Relaxed structures: Sn8Ge7Si

In Sn8Ge7Si, one Ge atom in 14 (site 6 of 7) was replaced by Al or P. All runs used one cell of 32 atoms, in which the atoms and the lattice relaxed.

Sn8Ge7Si (P1), relaxed in HSE06:
32
Lattice="-0.0003 8.6218 0.0001 -1.9065 4.3111 7.2498 14.6567 -2.1559 -0.0067" pbc="T T T"
Sn 1.459 4.311 0.423
Sn 1.459 8.621 0.423
Sn 9.181 2.156 1.244
Sn 9.18 6.467 1.244
Ge 5.578 0 1.452
Ge 5.578 4.311 1.453
Ge 2.097 2.155 1.823
Ge 2.097 6.466 1.823
Ge 11.795 2.156 1.867
Ge 11.795 6.467 1.867
Si 7.947 0 2.058
Si 7.946 4.311 2.058
Ge 4.511 2.155 2.465
Ge 4.511 6.466 2.465
Sn 12.503 0 3.202
Sn 12.502 4.311 3.202
Sn 0.563 2.155 3.99
Sn 0.563 6.466 3.99
Sn 8.205 4.311 4.606
Sn 8.205 8.622 4.606
Ge 4.427 6.466 5.057
Ge 4.427 10.777 5.057
Sn 10.875 4.311 5.429
Sn 10.875 8.622 5.429
Ge 1.019 4.31 5.466
Ge 1.019 8.621 5.466
Sn 6.946 6.466 5.739
Sn 6.946 10.777 5.739
Ge 3.436 4.31 6.094
Ge 3.435 8.621 6.094
Sn 11.458 6.466 7.031
Sn 11.458 10.777 7.031

Sn8Ge7Si (P1), relaxed in HISS:
32
Lattice="-0.0003 8.562 -0.0001 -1.8929 4.281 7.1994 14.5558 -2.1411 -0.0055" pbc="T T T"
Sn 1.452 4.281 0.42
Sn 1.451 8.562 0.42
Sn 9.121 2.141 1.235
Sn 9.12 6.422 1.235
Ge 5.537 0 1.442
Ge 5.537 4.281 1.442
Ge 2.081 2.14 1.811
Ge 2.08 6.421 1.811
Ge 11.717 2.142 1.852
Ge 11.717 6.423 1.852
Si 7.893 0 2.046
Si 7.893 4.281 2.046
Ge 4.476 2.14 2.448
Ge 4.476 6.421 2.447
Sn 12.415 0.001 3.18
Sn 12.415 4.282 3.18
Sn 0.558 2.139 3.964
Sn 0.557 6.42 3.964
Sn 8.149 4.28 4.579
Sn 8.149 8.561 4.579
Ge 4.398 6.421 5.023
Ge 4.398 10.702 5.022
Ge 1.013 4.28 5.428
Sn 10.801 4.28 5.393
Ge 1.013 8.561 5.427
Sn 10.801 8.561 5.393
Sn 6.898 6.421 5.7
Sn 6.898 10.702 5.7
Ge 3.411 4.281 6.051
Ge 3.411 8.562 6.051
Sn 11.383 6.421 6.981
Sn 11.383 10.702 6.981

Al substituting for Ge (site 6 of 7) in Sn8Ge7Si (P1), 1 in 14, relaxed in r2SCAN:
32
Lattice="-0.0006 8.5879 0.0036 -1.9061 4.2971 7.2391 14.7349 -2.148 0.0142" pbc="T T T"
Sn 1.462 4.284 0.432
Sn 1.468 8.598 0.433
Sn 9.223 2.151 1.265
Sn 9.277 6.439 1.277
Ge 5.599 0.017 1.465
Ge 5.597 4.277 1.47
Ge 2.126 2.147 1.83
Ge 2.149 6.44 1.822
Ge 11.84 2.152 1.883
Ge 11.876 6.44 1.893
Si 7.963 -0.021 2.031
Si 7.96 4.314 2.039
Ge 4.577 6.441 2.434
Al 4.538 2.146 2.462
Sn 12.589 0.007 3.227
Sn 12.62 4.289 3.228
Sn 0.576 2.151 3.978
Sn 0.618 6.441 4.001
Sn 8.26 4.287 4.598
Sn 8.226 8.601 4.594
Ge 4.424 2.151 5.035
Ge 4.422 6.44 5.049
Sn 10.927 4.298 5.429
Sn 10.886 8.59 5.416
Ge 1.068 4.283 5.482
Ge 1.065 8.601 5.483
Sn 6.941 6.435 5.738
Sn 6.924 10.744 5.764
Ge 3.483 4.26 6.127
Ge 3.484 8.623 6.13
Sn 11.537 6.457 7.049
Sn 11.548 10.722 7.044

Al substituting for Ge (site 6 of 7) in Sn8Ge7Si (P1), 1 in 14, relaxed in PBEsol:
32
Lattice="-0.0002 8.5578 0.0039 -1.9014 4.2823 7.2175 14.6901 -2.1399 0.0115" pbc="T T T"
Sn 1.447 4.269 0.432
Sn 1.454 8.568 0.434
Sn 9.192 2.145 1.265
Sn 9.256 6.417 1.279
Ge 5.578 0.015 1.455
Ge 5.575 4.264 1.461
Ge 2.13 2.139 1.822
Ge 2.147 6.417 1.812
Ge 11.798 2.146 1.883
Ge 11.843 6.418 1.894
Si 7.936 -0.022 2.016
Si 7.933 4.302 2.024
Ge 4.572 6.418 2.428
Al 4.54 2.138 2.456
Sn 12.566 0.01 3.215
Sn 12.6 4.273 3.216
Sn 0.586 2.143 3.965
Sn 0.629 6.418 3.99
Sn 8.235 4.27 4.576
Sn 8.194 8.574 4.573
Ge 4.396 2.144 5.016
Ge 4.395 6.418 5.029
Sn 10.896 4.284 5.402
Sn 10.85 8.56 5.387
Ge 1.058 4.267 5.471
Ge 1.055 8.571 5.472
Sn 6.914 6.412 5.722
Sn 6.895 10.709 5.753
Ge 3.471 4.247 6.111
Ge 3.473 8.591 6.114
Sn 11.493 6.437 7.029
Sn 11.508 10.683 7.021

Al substituting for Ge (site 6 of 7) in Sn8Ge7Si (P1), 1 in 14, relaxed in HSE06:
32
Lattice="-0.0011 8.5844 0.0046 -1.9063 4.2963 7.2375 14.7254 -2.148 0.0116" pbc="T T T"
Sn 1.455 4.282 0.43
Sn 1.46 8.594 0.432
Sn 9.218 2.15 1.265
Sn 9.273 6.436 1.275
Ge 5.597 0.016 1.464
Ge 5.596 4.277 1.471
Ge 2.119 2.146 1.828
Ge 2.138 6.437 1.821
Ge 11.833 2.151 1.88
Ge 11.869 6.438 1.89
Si 7.965 -0.022 2.032
Si 7.963 4.313 2.041
Ge 4.568 6.438 2.435
Al 4.534 2.145 2.461
Sn 12.58 0.007 3.225
Sn 12.608 4.287 3.225
Sn 0.572 2.15 3.975
Sn 0.609 6.439 3.999
Sn 8.257 4.284 4.597
Sn 8.223 8.599 4.594
Ge 4.422 2.151 5.035
Ge 4.426 6.438 5.05
Sn 10.92 4.296 5.424
Sn 10.879 8.587 5.411
Ge 1.061 4.283 5.479
Ge 1.057 8.596 5.481
Sn 6.946 6.433 5.739
Sn 6.923 10.739 5.764
Ge 3.477 4.261 6.125
Ge 3.477 8.618 6.128
Sn 11.526 6.455 7.041
Sn 11.538 10.717 7.037

Al substituting for Ge (site 6 of 7) in Sn8Ge7Si (P1), 1 in 14, relaxed in HISS:
32
Lattice="-0.0011 8.5258 0.0044 -1.8935 4.2669 7.1875 14.6296 -2.1333 0.0122" pbc="T T T"
Sn 1.445 4.253 0.424
Sn 1.451 8.536 0.426
Sn 9.165 2.135 1.257
Sn 9.22 6.393 1.264
Ge 5.564 0.012 1.452
Ge 5.562 4.252 1.459
Ge 2.095 2.131 1.815
Ge 2.119 6.393 1.807
Ge 11.762 2.138 1.866
Ge 11.797 6.392 1.876
Si 7.918 -0.023 2.02
Si 7.916 4.284 2.028
Al 4.498 2.13 2.443
Ge 4.531 6.394 2.416
Sn 12.493 0.007 3.203
Sn 12.52 4.257 3.209
Sn 0.561 2.135 3.95
Sn 0.601 6.394 3.97
Sn 8.202 4.256 4.568
Sn 8.172 8.539 4.565
Ge 4.398 2.136 5.007
Ge 4.406 6.394 5.018
Ge 1.054 4.254 5.439
Sn 10.844 4.266 5.393
Ge 1.05 8.536 5.441
Sn 10.809 8.529 5.375
Sn 6.906 6.39 5.702
Sn 6.883 10.664 5.725
Ge 3.45 4.233 6.081
Ge 3.451 8.559 6.084
Sn 11.453 6.412 6.991
Sn 11.465 10.643 6.989

P substituting for Ge (site 6 of 7) in Sn8Ge7Si (P1), 1 in 14, relaxed in r2SCAN:
32
Lattice="0.001 8.6421 -0.0012 -1.9152 4.3198 7.2854 14.5636 -2.1588 -0.0497" pbc="T T T"
Sn 1.497 4.309 0.441
Sn 1.499 8.652 0.439
Sn 9.109 2.157 1.211
Sn 9.041 6.488 1.19
Ge 5.494 0.008 1.431
Ge 5.496 4.315 1.421
Ge 11.717 2.156 1.842
Ge 2.077 6.48 1.833
Ge 11.676 6.491 1.825
Ge 2.188 2.159 1.858
Si 7.86 4.304 2.042
Si 7.858 0.02 2.055
P 4.517 2.161 2.47
Ge 4.47 6.481 2.476
Sn 12.45 -0.006 3.161
Sn 12.394 4.332 3.16
Sn 0.61 2.158 4.018
Sn 0.536 6.482 3.996
Sn 8.119 4.32 4.596
Sn 8.18 8.644 4.606
Ge 4.322 10.796 5.038
Ge 4.369 6.485 5.07
Sn 10.794 4.317 5.413
Sn 10.867 8.647 5.436
Ge 0.989 4.333 5.483
Ge 0.985 8.628 5.484
Sn 6.887 6.494 5.735
Sn 6.851 10.791 5.702
Ge 3.392 4.33 6.111
Ge 3.382 8.632 6.109
Sn 11.383 6.46 7.045
Sn 11.383 10.825 7.055

P substituting for Ge (site 6 of 7) in Sn8Ge7Si (P1), 1 in 14, relaxed in PBEsol:
32
Lattice="0.0013 8.598 -0.0024 -1.9111 4.2967 7.2684 14.5143 -2.1472 -0.0544" pbc="T T T"
Sn 1.487 4.286 0.443
Sn 1.491 8.609 0.441
Sn 9.077 2.145 1.204
Sn 8.994 6.455 1.181
Ge 5.462 0.02 1.429
Ge 5.466 4.281 1.417
Ge 11.67 2.142 1.839
Ge 2.079 6.447 1.827
Ge 11.616 6.461 1.818
Ge 2.198 2.148 1.85
Si 7.819 0.024 2.045
Si 7.824 4.278 2.031
P 4.518 2.152 2.459
Ge 4.471 6.447 2.47
Sn 12.439 -0.009 3.144
Sn 12.37 4.313 3.139
Sn 0.636 2.147 4.009
Sn 0.546 6.449 3.985
Sn 8.09 4.295 4.579
Sn 8.167 8.604 4.587
Ge 4.278 10.739 5.004
Ge 4.334 6.452 5.055
Sn 10.759 4.291 5.38
Sn 10.847 8.604 5.408
Ge 0.979 4.313 5.477
Ge 0.974 8.581 5.478
Sn 6.852 6.467 5.718
Sn 6.803 10.731 5.683
Ge 3.381 4.305 6.107
Ge 3.368 8.589 6.104
Sn 11.34 6.422 7.03
Sn 11.34 10.773 7.046

P substituting for Ge (site 6 of 7) in Sn8Ge7Si (P1), 1 in 14, relaxed in HSE06:
32
Lattice="0.0007 8.6514 -0.0009 -1.9132 4.3248 7.2779 14.5402 -2.1616 -0.0517" pbc="T T T"
Sn 1.491 4.313 0.438
Sn 1.493 8.661 0.438
Sn 9.094 2.159 1.211
Sn 9.023 6.494 1.187
Ge 5.484 0.008 1.432
Ge 5.486 4.319 1.423
Ge 11.702 2.158 1.839
Ge 2.064 6.487 1.83
Ge 11.658 6.497 1.822
Ge 2.178 2.161 1.854
Si 7.855 4.308 2.045
Si 7.853 0.02 2.057
P 4.508 2.163 2.469
Ge 4.458 6.488 2.476
Sn 12.421 -0.007 3.156
Sn 12.363 4.336 3.156
Sn 0.601 2.16 4.012
Sn 0.524 6.49 3.991
Sn 8.109 4.326 4.597
Sn 8.167 8.653 4.607
Ge 4.321 10.808 5.027
Ge 4.372 6.492 5.063
Sn 10.779 4.321 5.413
Sn 10.852 8.656 5.434
Ge 0.981 4.339 5.472
Ge 0.979 8.636 5.473
Sn 6.889 6.501 5.731
Sn 6.85 10.804 5.694
Ge 3.388 4.338 6.096
Ge 3.379 8.638 6.094
Sn 11.361 6.468 7.029
Sn 11.36 10.835 7.04

P substituting for Ge (site 6 of 7) in Sn8Ge7Si (P1), 1 in 14, relaxed in HISS:
32
Lattice="0.0005 8.5912 -0.0006 -1.8992 4.295 7.2258 14.445 -2.1469 -0.0481" pbc="T T T"
Sn 1.484 4.284 0.434
Sn 1.485 8.6 0.434
Sn 9.038 2.145 1.204
Sn 8.974 6.449 1.183
Ge 5.448 0.007 1.422
Ge 5.45 4.29 1.414
Ge 2.16 2.146 1.842
Ge 11.628 2.145 1.824
Ge 2.047 6.442 1.819
Ge 11.59 6.45 1.81
Si 7.805 0.019 2.044
Si 7.806 4.279 2.033
P 4.474 2.148 2.452
Ge 4.424 6.443 2.458
Sn 12.332 -0.005 3.136
Sn 12.278 4.304 3.139
Sn 0.589 2.145 3.982
Sn 0.516 6.444 3.964
Sn 8.057 4.295 4.569
Sn 8.109 8.593 4.579
Ge 4.349 6.447 5.029
Ge 4.299 10.734 4.997
Ge 0.979 4.307 5.432
Sn 10.708 4.292 5.383
Ge 0.977 8.578 5.433
Sn 10.774 8.595 5.398
Sn 6.846 6.453 5.692
Sn 6.809 10.73 5.659
Ge 3.365 4.308 6.052
Ge 3.358 8.578 6.05
Sn 11.292 6.426 6.979
Sn 11.291 10.757 6.987
